GaB3N2Sb2 (R3m)

This crystal was modelled from GaB3N2P2 (R3m; itself made from BN by substitution) by replacing P by Sb.

Method
The geometry is from rev-vdW-DF2 (VASP, 520 eV cutoff) under symmetry constraints.

Computing times, on virtual CPUs of a shared server
Method | k-points | One run
rev-vdW-DF2 (VASP) | 12×12×12 | 3.1 min on 2 CPUs
r2SCAN+rVV10 (VASP) | 12×12×12 | 8.7 min on 6 CPUs
One run is the wall time to compute the 8-atom cell from scratch, at fixed geometry with those k-points, plus any analysis of its bands, orbitals and charges, which differs between methods.

A machine-learned potential finds that this structure, once disturbed, distorts and gains at least 255 meV per atom. The density of states is a broadened average over interpolated bands, and can be 20% or more from the value at the Fermi level itself.

Structure
{"space_group": "R3m (No. 160, hexagonal axes)", "abc_angstrom": [3.426, 3.426, 32.85], "angles": [90, 90, 120], "sites": [["B", "3a", 0, 0, 0.7503], ["B", "3a", 0, 0, 0.4798], ["B", "3a", 0, 0, 0.2448], ["N", "3a", 0, 0, 0.7058], ["N", "3a", 0, 0, 0.4338], ["Sb", "3a", 0, 0, 0.1765], ["Sb", "3a", 0, 0, 0.9387], ["Ga", "3a", 0, 0, 0.0203]]}

Stability
In rev-vdW-DF2 it is unstable against its elements.

Properties
Method | Formation energy (eV/atom) | Volume per atom (Å³) | Density of states at E_F (states/eV per atom)
rev-vdW-DF2 | 0.291 | 13.91 | 0.13

It has no band gap in rev-vdW-DF2.